Relaxed structures: CrFe4Rh

One point defect at a time was put into CrFe4Rh: Cr-on-Fe antisite; Rh vacancy. The perfect cell has 24 atoms. Its lattice was held, and the atoms relaxed.

A neutral Cr-on-Fe antisite in CrFe4Rh (F-43m), 24-atom cell, spin-polarized, relaxed in r2SCAN (doubtful):
{"group": "R3m", "cell": {"a": 9.595, "c": 11.751}, "sites": [["Cr", "3a", 0, 0, 0.3742], ["Cr", "3a", 0, 0, 0.9993], ["Cr", "9b", 0.0021, 0.5011, 0.001], ["Fe", "9b", 0.084, 0.168, 0.5416], ["Fe", "9b", 0.1666, 0.0833, 0.2082], ["Fe", "9b", 0.1669, 0.3338, 0.7076], ["Fe", "18c", 0.0832, 0.4157, 0.5416], ["Rh", "3a", 0, 0, 0.7491], ["Rh", "9b", 0.004, 0.502, 0.7508]]}

A neutral Cr-on-Fe antisite in CrFe4Rh (F-43m), 24-atom cell, spin-polarized, relaxed in PBEsol (doubtful):
{"group": "R3m", "cell": {"a": 9.206, "c": 11.276}, "sites": [["Cr", "3a", 0, 0, 0.3748], ["Cr", "3a", 0, 0, 0.9998], ["Cr", "9b", 0.1694, 0.3388, 0.3327], ["Fe", "9b", 0.0836, 0.1672, 0.5402], ["Fe", "9b", 0.1671, 0.3342, 0.7088], ["Fe", "9b", 0.1676, 0.0838, 0.2103], ["Fe", "18c", 0.0005, 0.2499, 0.8748], ["Rh", "3a", 0, 0, 0.7488], ["Rh", "9b", 0.1674, 0.3348, 0.0841]]}

A neutral Rh vacancy in CrFe4Rh (F-43m), 24-atom cell, spin-polarized, relaxed in r2SCAN:
{"group": "P-43m", "cell": {"a": 6.784}, "sites": [["Cr", "4e", 0.2458, 0.2458, 0.2458], ["Fe", "4e", 0.1244, 0.1244, 0.8756], ["Fe", "12i", 0.1228, 0.3746, 0.6254], ["Rh", "3d", 0, 0, 0.5]]}

A neutral Rh vacancy in CrFe4Rh (F-43m), 24-atom cell, spin-polarized, relaxed in PBEsol (doubtful):
{"group": "P-43m", "cell": {"a": 6.51}, "sites": [["Cr", "4e", 0.2507, 0.2507, 0.2507], ["Fe", "4e", 0.126, 0.126, 0.874], ["Fe", "12i", 0.1265, 0.375, 0.625], ["Rh", "3d", 0, 0, 0.5]]}
